Relaxed structures: LiNbO3

Biaxial strain was applied to LiNbO3 in the (001) plane. Positive strain is tensile. The atoms and the rest of the lattice relaxed, so that the only stress is the imposed one.

LiNbO3 (Pna21), -1.2% biaxial strain in the (001) plane, relaxed in PBEsol (VASP):
{"group": "Pna2_1", "cell": {"a": 5.316, "b": 5.077, "c": 7.656}, "sites": [["Li", "4a", 0.0331, 0.0038, 0.2342], ["Nb", "4a", 0.0009, 0.5063, 0.5011], ["O", "4a", 0.0417, 0.3777, 0.7733], ["O", "4a", 0.1646, 0.8271, 0.9688], ["O", "4a", 0.2156, 0.8043, 0.5925]]}

LiNbO3 (Pna21), +1.2% biaxial strain in the (001) plane, relaxed in PBEsol (VASP):
{"group": "Pna2_1", "cell": {"a": 5.445, "b": 5.2, "c": 7.554}, "sites": [["Li", "4a", 0.0114, 0.0062, 0.2417], ["Nb", "4a", 0.0048, 0.498, 0.006], ["O", "4a", 0.0308, 0.3791, 0.7714], ["O", "4a", 0.1773, 0.8156, 0.9652], ["O", "4a", 0.2188, 0.7982, 0.5857]]}

LiNbO3 (Pna21), +2.4% biaxial strain in the (001) plane, relaxed in PBEsol (VASP):
{"group": "Pna2_1", "cell": {"a": 5.51, "b": 5.262, "c": 7.486}, "sites": [["Li", "4a", 0.0105, 0.9996, 0.7623], ["Nb", "4a", 0.0247, 0.5043, 0.0114], ["O", "4a", 0.0263, 0.3837, 0.7655], ["O", "4a", 0.1952, 0.8095, 0.9574], ["O", "4a", 0.1992, 0.8073, 0.5734]]}

LiNbO3 (Pna21), +2.4% biaxial strain in the (001) plane, other dimensions held, relaxed in PBEsol (VASP):
{"group": "Pna2_1", "cell": {"a": 5.51, "b": 5.262, "c": 7.604}, "sites": [["Li", "4a", 0.0001, 0.9946, 0.7419], ["Nb", "4a", 0.0084, 0.4982, 0.0059], ["O", "4a", 0.0252, 0.3827, 0.7721], ["O", "4a", 0.1836, 0.8089, 0.9673], ["O", "4a", 0.222, 0.7946, 0.5828]]}
